Relaxed structures: Sc2RuBiO6

Biaxial strain was applied to Sc2RuBiO6 in the (0001) plane. Positive strain is tensile. Indices refer to the conventional cell of the ordered crystal (R3). The atoms and the rest of the lattice relaxed, so that the only stress is the imposed one.

Sc2RuBiO6 (R3), -1.5% biaxial strain in the (0001) plane, spin-polarized, relaxed in PBE (Quantum ESPRESSO):
{"group": "R3", "cell": {"a": 5.396, "c": 15.058}, "sites": [["Bi", "3a", 0, 0, 0.0023], ["O", "9b", 0.0042, 0.6817, 0.8798], ["O", "9b", 0.0275, 0.4113, 0.0534], ["Ru", "3a", 0, 0, 0.4767], ["Sc", "3a", 0, 0, 0.2745], ["Sc", "3a", 0, 0, 0.7929]]}

Sc2RuBiO6 (R3), -0.75% biaxial strain in the (0001) plane, spin-polarized, relaxed in PBE (Quantum ESPRESSO):
{"group": "R3", "cell": {"a": 5.437, "c": 14.904}, "sites": [["Bi", "3a", 0, 0, 0.9972], ["O", "9b", 0.0169, 0.6718, 0.7868], ["O", "9b", 0.0784, 0.3618, 0.2799], ["Ru", "3a", 0, 0, 0.5228], ["Sc", "3a", 0, 0, 0.2081], ["Sc", "3a", 0, 0, 0.7255]]}

Sc2RuBiO6 (R3), +0.75% biaxial strain in the (0001) plane, spin-polarized, relaxed in PBE (Quantum ESPRESSO):
{"group": "R3", "cell": {"a": 5.519, "c": 14.61}, "sites": [["Bi", "3a", 0, 0, 0.9963], ["O", "9b", 0.0203, 0.6733, 0.7868], ["O", "9b", 0.0789, 0.3638, 0.2799], ["Ru", "3a", 0, 0, 0.5218], ["Sc", "3a", 0, 0, 0.2102], ["Sc", "3a", 0, 0, 0.7255]]}

Sc2RuBiO6 (R3), +1.5% biaxial strain in the (0001) plane, spin-polarized, relaxed in PBE (Quantum ESPRESSO):
{"group": "R3", "cell": {"a": 5.56, "c": 14.467}, "sites": [["Bi", "3a", 0, 0, 0.004], ["O", "9b", 0.0072, 0.6886, 0.8799], ["O", "9b", 0.0315, 0.4123, 0.0534], ["Ru", "3a", 0, 0, 0.4787], ["Sc", "3a", 0, 0, 0.2745], ["Sc", "3a", 0, 0, 0.7887]]}

Sc2RuBiO6 (R3), +1.5% biaxial strain in the (0001) plane, other dimensions held, spin-polarized, relaxed in PBE (Quantum ESPRESSO):
{"group": "R3", "cell": {"a": 5.56, "c": 14.755}, "sites": [["Bi", "3a", 0, 0, 0.0029], ["O", "9b", 0.0078, 0.6878, 0.8797], ["O", "9b", 0.0316, 0.4115, 0.0541], ["Ru", "3a", 0, 0, 0.4778], ["Sc", "3a", 0, 0, 0.2743], ["Sc", "3a", 0, 0, 0.79]]}
